Relaxed structures: AlAs

Superlattices of AlAs and AlSb were built with (001) interfaces. Each has n planes of As and then n of Sb, and n was varied. Each stands free: its atoms and lattice relaxed, so the two kinds of layer share one in-plane lattice. The two pure crystals are given unstrained, in the same structure.

Al2SbAs (P-4m2), 1 + 1 superlattice, relaxed in PBE (VASP):
{"group": "P-4m2", "cell": {"a": 4.232, "c": 5.98}, "sites": [["Al", "2g", 0, 0.5, 0.2689], ["As", "1d", 0, 0, 0.5], ["Sb", "1b", 0.5, 0.5, 0]]}

Al2SbAs (P-4m2), 2 + 2 superlattice, relaxed in PBE (VASP):
{"group": "P-4m2", "cell": {"a": 4.236, "c": 11.93}, "sites": [["Al", "1b", 0.5, 0.5, 0], ["Al", "1c", 0.5, 0.5, 0.5], ["Al", "2e", 0, 0, 0.2697], ["As", "2g", 0, 0.5, 0.3852], ["Sb", "2g", 0, 0.5, 0.8652]]}

Al2SbAs (P-4m2), 3 + 3 superlattice, relaxed in PBE (VASP):
{"group": "P-4m2", "cell": {"a": 4.236, "c": 17.887}, "sites": [["Al", "2g", 0, 0.5, 0.27], ["Al", "2g", 0, 0.5, 0.5764], ["Al", "2g", 0, 0.5, 0.9099], ["As", "1c", 0.5, 0.5, 0.5], ["As", "2e", 0, 0, 0.347], ["Sb", "1a", 0, 0, 0], ["Sb", "2f", 0.5, 0.5, 0.18]]}

Al2SbAs (P-4m2), 4 + 4 superlattice, relaxed in PBE (VASP):
{"group": "P-4m2", "cell": {"a": 4.237, "c": 23.844}, "sites": [["Al", "1a", 0, 0, 0], ["Al", "1d", 0, 0, 0.5], ["Al", "2e", 0, 0, 0.2701], ["Al", "2f", 0.5, 0.5, 0.1352], ["Al", "2f", 0.5, 0.5, 0.3853], ["As", "2g", 0, 0.5, 0.3278], ["As", "2g", 0, 0.5, 0.5574], ["Sb", "2g", 0, 0.5, 0.0676], ["Sb", "2g", 0, 0.5, 0.7974]]}
